Relaxed structures: TiO2

In TiO2, every Ti atom was replaced by Zr, Sn or Hf. Each began in the structure of TiO2, and the atoms and the lattice relaxed within its symmetry.

ZrO2 (I41/amd), relaxed in vdW-DF-cx (SIESTA):
{"group": "I4_1/amd", "origin": 2, "cell": {"a": 4.015, "c": 10.671}, "sites": [["O", "8e", 0, 0.25, 0.1734], ["Zr", "4b", 0, 0.25, 0.375]]}

SnO2 (I41/amd), relaxed in vdW-DF-cx (SIESTA):
{"group": "I4_1/amd", "origin": 2, "cell": {"a": 4.068, "c": 10.333}, "sites": [["O", "8e", 0, 0.25, 0.1721], ["Sn", "4b", 0, 0.25, 0.375]]}

HfO2 (I41/amd), relaxed in vdW-DF-cx (SIESTA):
{"group": "I4_1/amd", "origin": 2, "cell": {"a": 3.992, "c": 10.53}, "sites": [["Hf", "4b", 0, 0.25, 0.375], ["O", "8e", 0, 0.25, 0.1727]]}

ZrO2 (I41/amd), held on the lattice of TiO2, relaxed in PBEsol (VASP):
{"group": "I4_1/amd", "origin": 2, "cell": {"a": 3.773, "c": 9.564}, "sites": [["O", "8e", 0, 0.25, 0.0872], ["Zr", "4a", 0, 0.25, 0.875]]}

ZrO2 (I41/amd), held on the lattice of TiO2, relaxed in LDA (GPAW):
{"group": "I4_1/amd", "origin": 2, "cell": {"a": 3.747, "c": 9.477}, "sites": [["O", "8e", 0, 0.25, 0.1629], ["Zr", "4b", 0, 0.25, 0.375]]}

ZrO2 (I41/amd), held on the lattice of TiO2, relaxed in vdW-DF-cx (SIESTA):
{"group": "I4_1/amd", "origin": 2, "cell": {"a": 3.793, "c": 9.507}, "sites": [["O", "8e", 0, 0.25, 0.089], ["Zr", "4a", 0, 0.25, 0.875]]}
